Relaxed structures: AcSCl

In AcSCl, one Cl atom in 16 was replaced by Se, Br or I. All runs used one cell of 48 atoms, in which the atoms and the lattice relaxed.

AcSCl (F-43m), relaxed in r2SCAN (our DFT code):
{"group": "F-43m", "cell": {"a": 7.06}, "sites": [["Ac", "4a", 0, 0, 0], ["Cl", "4c", 0.25, 0.25, 0.25], ["S", "4d", 0.25, 0.25, 0.75]]}

AcSCl (F-43m), relaxed in r2SCAN+D3(BJ)-ATM (our DFT code):
{"group": "F-43m", "cell": {"a": 7.034}, "sites": [["Ac", "4a", 0, 0, 0], ["Cl", "4c", 0.25, 0.25, 0.25], ["S", "4d", 0.25, 0.25, 0.75]]}

AcSCl (F-43m), relaxed in r2SCANh (our DFT code):
{"group": "F-43m", "cell": {"a": 7.054}, "sites": [["Ac", "4a", 0, 0, 0], ["Cl", "4c", 0.25, 0.25, 0.25], ["S", "4d", 0.25, 0.25, 0.75]]}

Se substituting for Cl in AcSCl (F-43m), 1 in 16, spin-polarized, relaxed in r2SCAN (our DFT code):
{"group": "I-43m", "cell": {"a": 14.141}, "sites": [["Ac", "8c", 0.1255, 0.1255, 0.1255], ["Ac", "24g", 0.1245, 0.3747, 0.3747], ["Cl", "6b", 0, 0, 0.5], ["Cl", "24g", 0.0002, 0.2499, 0.7501], ["S", "8c", 0.2492, 0.2492, 0.7508], ["S", "12d", 0, 0.25, 0.5], ["S", "12e", 0, 0, 0.2529], ["Se", "2a", 0, 0, 0]]}

Se substituting for Cl in AcSCl (F-43m), 1 in 16, spin-polarized, relaxed in PBEsol (our DFT code):
{"group": "I-43m", "cell": {"a": 13.936}, "sites": [["Ac", "8c", 0.1257, 0.1257, 0.1257], ["Ac", "24g", 0.1246, 0.3748, 0.3748], ["Cl", "6b", 0, 0, 0.5], ["Cl", "24g", 0, 0.25, 0.75], ["S", "8c", 0.2489, 0.2489, 0.7511], ["S", "12d", 0, 0.25, 0.5], ["S", "12e", 0, 0, 0.2523], ["Se", "2a", 0, 0, 0]]}

Se substituting for Cl in AcSCl (F-43m), 1 in 16, spin-polarized, relaxed in r2SCAN+D3(BJ)-ATM (our DFT code):
{"group": "I-43m", "cell": {"a": 14.09}, "sites": [["Ac", "8c", 0.1255, 0.1255, 0.1255], ["Ac", "24g", 0.1245, 0.3747, 0.3747], ["Cl", "6b", 0, 0, 0.5], ["Cl", "24g", 0.0002, 0.2499, 0.7501], ["S", "8c", 0.2492, 0.2492, 0.7508], ["S", "12d", 0, 0.25, 0.5], ["S", "12e", 0, 0, 0.2528], ["Se", "2a", 0, 0, 0]]}

Br substituting for Cl in AcSCl (F-43m), 1 in 16, relaxed in r2SCAN (our DFT code):
{"group": "I-43m", "cell": {"a": 14.142}, "sites": [["Ac", "8c", 0.1276, 0.1276, 0.1276], ["Ac", "24g", 0.1243, 0.1243, 0.6251], ["Br", "2a", 0, 0, 0], ["Cl", "6b", 0, 0, 0.5], ["Cl", "24g", 0.0006, 0.2504, 0.2504], ["S", "8c", 0.2485, 0.2485, 0.7515], ["S", "12d", 0, 0.25, 0.5], ["S", "12e", 0, 0, 0.251]]}

Br substituting for Cl in AcSCl (F-43m), 1 in 16, relaxed in PBEsol (our DFT code):
{"group": "I-43m", "cell": {"a": 13.937}, "sites": [["Ac", "8c", 0.1277, 0.1277, 0.1277], ["Ac", "24g", 0.1243, 0.1243, 0.6251], ["Br", "2a", 0, 0, 0], ["Cl", "6b", 0, 0, 0.5], ["Cl", "24g", 0.0006, 0.2505, 0.2505], ["S", "8c", 0.2484, 0.2484, 0.7516], ["S", "12d", 0, 0.25, 0.5], ["S", "12e", 0, 0, 0.2506]]}

Br substituting for Cl in AcSCl (F-43m), 1 in 16, relaxed in r2SCAN+D3(BJ)-ATM (our DFT code):
{"group": "I-43m", "cell": {"a": 14.09}, "sites": [["Ac", "8c", 0.1276, 0.1276, 0.1276], ["Ac", "24g", 0.1244, 0.1244, 0.6251], ["Br", "2a", 0, 0, 0], ["Cl", "6b", 0, 0, 0.5], ["Cl", "24g", 0.0006, 0.2504, 0.2504], ["S", "8c", 0.2485, 0.2485, 0.7515], ["S", "12d", 0, 0.25, 0.5], ["S", "12e", 0, 0, 0.2509]]}

Br substituting for Cl in AcSCl (F-43m), 1 in 16, relaxed in r2SCANh (our DFT code):
{"group": "I-43m", "cell": {"a": 14.131}, "sites": [["Ac", "8c", 0.1276, 0.1276, 0.1276], ["Ac", "24g", 0.1244, 0.1244, 0.6251], ["Br", "2a", 0, 0, 0], ["Cl", "6b", 0, 0, 0.5], ["Cl", "24g", 0.0006, 0.2504, 0.2504], ["S", "8c", 0.2485, 0.2485, 0.7515], ["S", "12d", 0, 0.25, 0.5], ["S", "12e", 0, 0, 0.251]]}

Br substituting for Cl in AcSCl (F-43m), 1 in 16, relaxed in HSE06 (VASP):
{"group": "I-43m", "cell": {"a": 14.087}, "sites": [["Ac", "8c", 0.1276, 0.1276, 0.1276], ["Ac", "24g", 0.1243, 0.1243, 0.6251], ["Br", "2a", 0, 0, 0], ["Cl", "6b", 0, 0, 0.5], ["Cl", "24g", 0.0007, 0.2504, 0.2504], ["S", "8c", 0.2485, 0.2485, 0.7515], ["S", "12d", 0, 0.25, 0.5], ["S", "12e", 0, 0, 0.2509]]}

I substituting for Cl in AcSCl (F-43m), 1 in 16, relaxed in r2SCAN (our DFT code):
{"group": "I-43m", "cell": {"a": 14.183}, "sites": [["Ac", "8c", 0.1318, 0.1318, 0.1318], ["Ac", "24g", 0.1234, 0.1234, 0.6251], ["Cl", "6b", 0, 0, 0.5], ["Cl", "24g", 0.0016, 0.251, 0.251], ["I", "2a", 0, 0, 0], ["S", "8c", 0.2461, 0.2461, 0.7539], ["S", "12d", 0, 0.25, 0.5], ["S", "12e", 0, 0, 0.2532]]}

I substituting for Cl in AcSCl (F-43m), 1 in 16, relaxed in PBEsol (our DFT code):
{"group": "I-43m", "cell": {"a": 13.975}, "sites": [["Ac", "8c", 0.1318, 0.1318, 0.1318], ["Ac", "24g", 0.1234, 0.1234, 0.6252], ["Cl", "6b", 0, 0, 0.5], ["Cl", "24g", 0.0016, 0.2512, 0.2512], ["I", "2a", 0, 0, 0], ["S", "8c", 0.2459, 0.2459, 0.7541], ["S", "12d", 0, 0.25, 0.5], ["S", "12e", 0, 0, 0.2522]]}

I substituting for Cl in AcSCl (F-43m), 1 in 16, relaxed in r2SCAN+D3(BJ)-ATM (our DFT code):
{"group": "I-43m", "cell": {"a": 14.13}, "sites": [["Ac", "8c", 0.1318, 0.1318, 0.1318], ["Ac", "24g", 0.1234, 0.1234, 0.6251], ["Cl", "6b", 0, 0, 0.5], ["Cl", "24g", 0.0016, 0.251, 0.251], ["I", "2a", 0, 0, 0], ["S", "8c", 0.2461, 0.2461, 0.7539], ["S", "12d", 0, 0.25, 0.5], ["S", "12e", 0, 0, 0.253]]}

I substituting for Cl in AcSCl (F-43m), 1 in 16, relaxed in r2SCANh (our DFT code):
{"group": "I-43m", "cell": {"a": 14.171}, "sites": [["Ac", "8c", 0.1318, 0.1318, 0.1318], ["Ac", "24g", 0.1234, 0.1234, 0.6251], ["Cl", "6b", 0, 0, 0.5], ["Cl", "24g", 0.0017, 0.251, 0.251], ["I", "2a", 0, 0, 0], ["S", "8c", 0.2461, 0.2461, 0.7539], ["S", "12d", 0, 0.25, 0.5], ["S", "12e", 0, 0, 0.2531]]}

I substituting for Cl in AcSCl (F-43m), 1 in 16, relaxed in HSE06 (VASP):
{"group": "I-43m", "cell": {"a": 14.128}, "sites": [["Ac", "8c", 0.1318, 0.1318, 0.1318], ["Ac", "24g", 0.1233, 0.1233, 0.6251], ["Cl", "6b", 0, 0, 0.5], ["Cl", "24g", 0.0018, 0.251, 0.251], ["I", "2a", 0, 0, 0], ["S", "8c", 0.2461, 0.2461, 0.7539], ["S", "12d", 0, 0.25, 0.5], ["S", "12e", 0, 0, 0.2528]]}
